Relaxed structures: GaBi

Films of GaBi with (110) faces were cut to different thicknesses. Each has the bulk's composition, and bare surfaces. The in-plane lattice was held at the bulk's, and all atoms relaxed.

The (110) surface of GaBi (F-43m), 8.9 Å film, relaxed in PBEsol (GPAW):
8
Lattice="6.327 0 0 0 4.4738 0 0 0 19.7115" pbc="T T F"
Bi 3.135 2.237 6.187
Ga 4.42 0 7.085
Ga 1.769 2.237 8.573
Bi 0.167 0 8.845
Bi 3.33 2.237 10.867
Ga 4.933 0 11.139
Ga 1.256 2.237 12.627
Bi 6.298 0 13.524
